Relaxed structures: WTiSiC3

In WTiSiC3, one C atom in 12 (next to 1 Ti and 3 W) was replaced by N or Ge. All runs used one cell of 24 atoms, in which the atoms and the lattice relaxed.

WTiSiC3 (P3m1), relaxed in r2SCAN+SOC:
{"group": "P3m1", "cell": {"a": 3.177, "c": 8.298}, "sites": [["C", "1a", 0, 0, 0.0202], ["C", "1b", "1/3", "2/3", 0.6697], ["C", "1c", "2/3", "1/3", 0.3196], ["Si", "1a", 0, 0, 0.2457], ["Ti", "1b", "1/3", "2/3", 0.9236], ["W", "1c", "2/3", "1/3", 0.5712]]}

N substituting for C (next to 1 Ti and 3 W) in WTiSiC3 (P3m1), 1 in 12, relaxed in r2SCAN:
{"group": "P3m1", "cell": {"a": 6.313, "c": 8.328}, "sites": [["C", "1b", "1/3", "2/3", 0.0145], ["C", "1c", "2/3", "1/3", 0.3238], ["C", "3d", 0.0125, 0.5063, 0.6598], ["C", "3d", 0.1676, 0.3352, 0.3178], ["C", "3d", 0.341, 0.1705, 0.0228], ["N", "1a", 0, 0, 0.7069], ["Si", "1b", "1/3", "2/3", 0.2417], ["Si", "3d", 0.3339, 0.167, 0.2477], ["Ti", "1a", 0, 0, 0.9361], ["Ti", "3d", 0.5019, 0.0038, 0.9173], ["W", "1c", "2/3", "1/3", 0.5779], ["W", "3d", 0.1543, 0.3087, 0.5677]]}

N substituting for C (next to 1 Ti and 3 W) in WTiSiC3 (P3m1), 1 in 12, relaxed in PBEsol:
{"group": "P3m1", "cell": {"a": 6.287, "c": 8.301}, "sites": [["C", "1b", "1/3", "2/3", 0.0135], ["C", "1c", "2/3", "1/3", 0.3254], ["C", "3d", 0.0133, 0.5066, 0.6607], ["C", "3d", 0.1678, 0.3355, 0.3187], ["C", "3d", 0.3412, 0.1706, 0.0224], ["N", "1a", 0, 0, 0.7053], ["Si", "1b", "1/3", "2/3", 0.2412], ["Si", "3d", 0.3338, 0.1669, 0.2479], ["Ti", "1a", 0, 0, 0.935], ["Ti", "3d", 0.5018, 0.0036, 0.9164], ["W", "1c", "2/3", "1/3", 0.578], ["W", "3d", 0.1547, 0.3095, 0.5678]]}

N substituting for C (next to 1 Ti and 3 W) in WTiSiC3 (P3m1), 1 in 12, relaxed in HSE06:
{"group": "P3m1", "cell": {"a": 6.287, "c": 8.308}, "sites": [["C", "1b", "1/3", "2/3", 0.0143], ["C", "1c", "2/3", "1/3", 0.3239], ["C", "3d", 0.0121, 0.506, 0.6604], ["C", "3d", 0.1676, 0.3351, 0.3179], ["C", "3d", 0.3412, 0.1706, 0.0221], ["N", "1a", 0, 0, 0.7077], ["Si", "1b", "1/3", "2/3", 0.2422], ["Si", "3d", 0.3338, 0.1669, 0.2478], ["Ti", "1a", 0, 0, 0.9354], ["Ti", "3d", 0.5017, 0.0035, 0.9172], ["W", "1c", "2/3", "1/3", 0.5779], ["W", "3d", 0.1543, 0.3086, 0.5675]]}

Ge substituting for C (next to 1 Ti and 3 W) in WTiSiC3 (P3m1), 1 in 12, relaxed in r2SCAN:
{"group": "P3m1", "cell": {"a": 6.464, "c": 8.463}, "sites": [["C", "1b", "1/3", "2/3", 0.0093], ["C", "1c", "2/3", "1/3", 0.3249], ["C", "3d", 0.1669, 0.3338, 0.3104], ["C", "3d", 0.3515, 0.1757, 0.0258], ["C", "3d", 0.5076, 0.0153, 0.6676], ["Ge", "1a", 0, 0, 0.6963], ["Si", "1b", "1/3", "2/3", 0.2345], ["Si", "3d", 0.3391, 0.1695, 0.2476], ["Ti", "1a", 0, 0, 0.9833], ["Ti", "3d", 0.5016, 0.0032, 0.9215], ["W", "1c", "2/3", "1/3", 0.5774], ["W", "3d", 0.1949, 0.3898, 0.5519]]}

Ge substituting for C (next to 1 Ti and 3 W) in WTiSiC3 (P3m1), 1 in 12, relaxed in PBEsol:
{"group": "P3m1", "cell": {"a": 6.394, "c": 8.479}, "sites": [["C", "1b", "1/3", "2/3", 0.0097], ["C", "1c", "2/3", "1/3", 0.3224], ["C", "3d", 0.1667, 0.3335, 0.31], ["C", "3d", 0.3557, 0.1779, 0.0247], ["C", "3d", 0.507, 0.0141, 0.6666], ["Ge", "1a", 0, 0, 0.7105], ["Si", "1b", "1/3", "2/3", 0.234], ["Si", "3d", 0.3393, 0.1696, 0.247], ["Ti", "1a", 0, 0, 0.9965], ["Ti", "3d", 0.501, 0.0019, 0.9186], ["W", "1c", "2/3", "1/3", 0.5708], ["W", "3d", 0.1909, 0.3817, 0.5518]]}

Ge substituting for C (next to 1 Ti and 3 W) in WTiSiC3 (P3m1), 1 in 12, relaxed in r2SCAN+SOC:
{"group": "P3m1", "cell": {"a": 6.46, "c": 8.467}, "sites": [["C", "1b", "1/3", "2/3", 0.0095], ["C", "1c", "2/3", "1/3", 0.3247], ["C", "3d", 0.1669, 0.3339, 0.3104], ["C", "3d", 0.3516, 0.1758, 0.0257], ["C", "3d", 0.5076, 0.0152, 0.6676], ["Ge", "1a", 0, 0, 0.6971], ["Si", "1b", "1/3", "2/3", 0.2345], ["Si", "3d", 0.3391, 0.1695, 0.2474], ["Ti", "1a", 0, 0, 0.9838], ["Ti", "3d", 0.5016, 0.0031, 0.9214], ["W", "1c", "2/3", "1/3", 0.5768], ["W", "3d", 0.1946, 0.3891, 0.552]]}

Ge substituting for C (next to 1 Ti and 3 W) in WTiSiC3 (P3m1), 1 in 12, relaxed in HSE06:
{"group": "P3m1", "cell": {"a": 6.435, "c": 8.449}, "sites": [["C", "1b", "1/3", "2/3", 0.0083], ["C", "1c", "2/3", "1/3", 0.3255], ["C", "3d", 0.1669, 0.3339, 0.3098], ["C", "3d", 0.3532, 0.1766, 0.0253], ["C", "3d", 0.5072, 0.0144, 0.6665], ["Ge", "1a", 0, 0, 0.701], ["Si", "1b", "1/3", "2/3", 0.2344], ["Si", "3d", 0.3396, 0.1698, 0.248], ["Ti", "1a", 0, 0, 0.9877], ["Ti", "3d", 0.5016, 0.0033, 0.9208], ["W", "1c", "2/3", "1/3", 0.5783], ["W", "3d", 0.1943, 0.3885, 0.5512]]}
